Crystal record: Ga2Al2SbAs3 (Cm)

This crystal was built from GaAlSb2 (Cm; itself made from AlSb by substitution) by replacing 75% of the Sb by As in an ordered pattern.

We optimised the atoms and lattice with plane-wave PBE in GPAW, keeping the symmetry. For comparison we relaxed it with the machine-learned potential SevenNet-0+D3(BJ).

Computing times, on virtual CPUs of a shared server
Method | k-points | One run
PBE (GPAW) | 7×7×4 | 3.5 min on 2 CPUs
SevenNet-0+D3(BJ) | n/a | under 1 s on 1 CPU
One run is the wall time to compute the 8-atom cell from scratch, at fixed geometry with those k-points, plus any analysis of its bands, orbitals and charges, which differs between methods.

data_Ga2Al2SbAs3
_symmetry_space_group_name_H-M 'Cm'
_symmetry_Int_Tables_number 8
_cell_length_a 13.744
_cell_length_b 4.15
_cell_length_c 7.185
_cell_angle_alpha 90
_cell_angle_beta 100.17
_cell_angle_gamma 90
loop_
_atom_site_label
_atom_site_fract_x
_atom_site_fract_y
_atom_site_fract_z
Al1 0.0023 0 0.9998
Al2 0.7521 0 0.2352
Ga1 0.4908 0 0.4976
Ga2 0.2548 0 0.7665
As1 0.4399 0 0.8193
As2 0.9354 0 0.305
As3 0.1873 0 0.0651
Sb1 0.6873 0 0.5615

At 0 K, SevenNet-0+D3(BJ) finds no imaginary vibration in a supercell of 64 atoms. Its PBE energy of mixing from GaAlSb2 and GaAlAs2 in the Cm structure is +12 meV/atom.

Property | Method and value
Band gap (eV) | PBE gives 0.36
Formation energy (eV/atom) | PBE gives −0.342, SevenNet-0+D3(BJ) gives −0.306
Volume per atom (Å³) | PBE gives 25.21, SevenNet-0+D3(BJ) gives 24.10
Bulk modulus (GPa) | SevenNet-0+D3(BJ) gives 62
Harmonic-mean electron mass (m_e) | PBE gives 0.052
Harmonic-mean hole mass (m_e) | PBE gives 0.11

In PBE the gap is direct; the valence edge is mainly Sb p and As p; the conduction edge is mainly As s and Ga s.